Computed properties of CuIF6 (R-3)

CuIF6 was modelled from AgIF6 (R-3) by replacing Ag by Cu.

How was it computed?
We optimised the atoms and lattice with plane-wave PBEsol in GPAW, keeping the symmetry. We then ran the hybrid HSE06 (VASP) and r2SCAN (VASP) on the result.

Computing times, on virtual CPUs of a shared Intel Xeon server
Method | k-points | One run
PBEsol (GPAW) | 6×6×6 | 2.8 min on 2 CPUs
r2SCAN (VASP) | 6×6×6 | not given
HSE06 (VASP) | 3×3×3 | not given
HSE06+BSE (VASP) | 6×6×6 | not given
One run is the wall time to compute the 8-atom cell from scratch, at fixed geometry with those k-points, plus any analysis of its bands, orbitals and charges, which differs between methods. The time of a method with +BSE in its name includes its semilocal bands and screening, but not the run whose gap it borrows.

Spin-orbit coupling is left out of the properties listed below, though the crystal holds I. The formation energy's elemental references include the I2 molecule. Optical values are for the mean permittivity over polarisations, from direct transitions, broadened by 0.1 eV or more, and lack excitons, local fields and phonons. They have a k-mesh of their own (10×10×10), which can leave them a few per cent off. For HSE06 they come from the transitions of PBEsol, all moved by the difference between the direct gaps, which can jump by a few tenths of an eV where that gap changes its k-point or its bands. The onset of absorption is not the band gap. In tests on known crystals, it was typically 23% too low in PBEsol and 8% too low in r2SCAN, but 9% too high with the hybrid HSE06.

What does the calculation predict?
Band gap (eV): PBEsol gives 0.34, HSE06 gives 0.99, r2SCAN gives 0.43
Formation energy (eV/atom): PBEsol gives −1.414
Volume per atom (Å³): PBEsol gives 17.42
Onset of strong absorption (10 per μm), in eV: PBEsol gives 1.19, HSE06 gives 1.77, r2SCAN gives 1.24
Reflectance at 589 nm (%): PBEsol gives 63.5, HSE06 gives 59.8, r2SCAN gives 64.6
Refractive index at 589 nm: PBEsol gives 1.10, HSE06 gives 4.04, r2SCAN gives 1.08

In PBEsol the gap is indirect; the valence edge is mainly Cu d and F p; the conduction edge is mainly I p and F p. Local-orbital LDA in the program SIESTA has no result, as it relaxes the parent to another structure. TM in the program VASP has no result, as it relaxes the parent to another structure.

What is known of its stability?
PBEsol in the program Quantum ESPRESSO relaxes the crystal into a higher symmetry, or very nearly so.

Where are the atoms?
The crystal is trigonal (R-3). Its primitive cell in fractional coordinates:
a, b, c = 5.83, 5.83, 5.83 Å; α, β, γ = 59.77°, 59.77°, 59.77°
F 0.7516 0.2264 0.2703
F 0.2484 0.7736 0.7297
F 0.2264 0.2703 0.7516
F 0.7736 0.7297 0.2484
F 0.2703 0.7516 0.2264
F 0.7297 0.2484 0.7736
Cu 0 0 0
I 0.5 0.5 0.5

Cu has 6 F at 2.05 Å; I has 6 F at 2.07 Å.